Computed properties of Nb2Se5 (Pbam)

Nb2Se5 was derived from Ta2O5 (Pbam) by replacing Ta by Nb, then replacing O by Se.

Method
The geometry is from r2SCAN (our DFT code, 500 eV cutoff) under symmetry constraints. Single-point runs followed with the hybrid HSE06 (our DFT code). Values from PBEsol (our DFT code) follow a separate relaxation.

Computing times, on virtual CPUs of a shared Intel Xeon (Granite Rapids) server
Method | k-points | One run
r2SCAN (our DFT code) | 3×2×5 | 2.2 min on 2 CPUs
r2SCAN (VASP) | 3×2×5 | not given
PBEsol (our DFT code) | 3×2×5 | 2.7 min on 1 CPU
SCAN (VASP) | 3×2×5 | not given
HSE06 (our DFT code) | 2×1×3 | 7.7 min on 1 CPU
One run is the wall time to compute the 14-atom cell from scratch, at fixed geometry with those k-points, plus any analysis of its bands, orbitals and charges, which differs between methods.

The cell's proportions changed by 22% as it relaxed.

Structure
The crystal is orthorhombic (Pbam). Its primitive cell in extended XYZ format, in Å:
14
Lattice="0 0 6.3274 16.2974 0 0 0 4.1098 0" pbc="T T T"
Se 14.343 0 2.226
Se 1.954 0 4.101
Se 10.103 0 5.39
Se 6.195 0 0.938
Se 11.498 2.055 1.904
Se 4.799 2.055 4.423
Se 12.948 2.055 5.068
Se 3.35 2.055 1.26
Se 0 2.055 0
Se 8.149 2.055 3.164
Nb 13.993 2.055 0.883
Nb 2.304 2.055 5.444
Nb 10.453 2.055 4.047
Nb 5.844 2.055 2.281

Nb has 5 Se at 2.38 to 2.70 Å.

Stability
At 0 K, PBEsol finds it unstable, with imaginary vibration at the zone centre (down to 35i cm⁻¹).

Properties
Band gap (eV): r2SCAN gives 0.28, HSE06 gives 0.49, PBEsol gives 0.16
Formation energy (eV/atom): r2SCAN gives −0.560, PBEsol gives −0.377
Volume per atom (Å³): r2SCAN gives 30.27, PBEsol gives 28.22
Highest TO phonon at Γ (cm⁻¹): PBEsol gives 322

The r2SCAN gap is so narrow that the bands may be crossed or inverted. The machine-learned potential MACE-MPA-0 disagrees on the highest TO phonon at Γ, giving 235 cm⁻¹.